Relaxed structures: TaMoFe4

One point defect at a time was put into TaMoFe4: Mo vacancy; Fe-on-Ta antisite. The perfect cell has 24 atoms. Its lattice was held, and the atoms relaxed.

TaMoFe4 (F-43m), spin-polarized, relaxed in PBEsol (VASP):
{"group": "F-43m", "cell": {"a": 6.624}, "sites": [["Fe", "16e", 0.1253, 0.1253, 0.6253], ["Mo", "4c", 0.25, 0.25, 0.25], ["Ta", "4a", 0, 0, 0]]}

A neutral Mo vacancy in TaMoFe4 (F-43m), 24-atom cell, spin-polarized, relaxed in PBEsol (VASP):
{"group": "P-43m", "cell": {"a": 6.624}, "sites": [["Fe", "4e", 0.3764, 0.3764, 0.3764], ["Fe", "12i", 0.1261, 0.1261, 0.3755], ["Mo", "3c", 0, 0.5, 0.5], ["Ta", "4e", 0.2376, 0.2376, 0.7624]]}

A neutral Mo vacancy in TaMoFe4 (F-43m), 24-atom cell, spin-polarized, relaxed in r2SCAN (VASP) (doubtful):
{"group": "P-43m", "cell": {"a": 6.821}, "sites": [["Fe", "4e", 0.3735, 0.3735, 0.3735], ["Fe", "12i", 0.1235, 0.1235, 0.3723], ["Mo", "3c", 0, 0.5, 0.5], ["Ta", "4e", 0.2477, 0.2477, 0.7523]]}

A neutral Fe-on-Ta antisite in TaMoFe4 (F-43m), 24-atom cell, spin-polarized, relaxed in PBEsol (VASP):
{"group": "P-43m", "cell": {"a": 6.624}, "sites": [["Fe", "1a", 0, 0, 0], ["Fe", "4e", 0.3756, 0.3756, 0.6244], ["Fe", "12i", 0.1251, 0.1251, 0.6271], ["Mo", "4e", 0.2367, 0.2367, 0.2367], ["Ta", "3c", 0, 0.5, 0.5]]}

A neutral Fe-on-Ta antisite in TaMoFe4 (F-43m), 24-atom cell, spin-polarized, relaxed in r2SCAN (VASP) (doubtful):
{"group": "P-43m", "cell": {"a": 6.821}, "sites": [["Fe", "1a", 0, 0, 0], ["Fe", "4e", 0.3748, 0.3748, 0.6252], ["Fe", "12i", 0.1236, 0.1236, 0.6267], ["Mo", "4e", 0.247, 0.247, 0.247], ["Ta", "3c", 0, 0.5, 0.5]]}
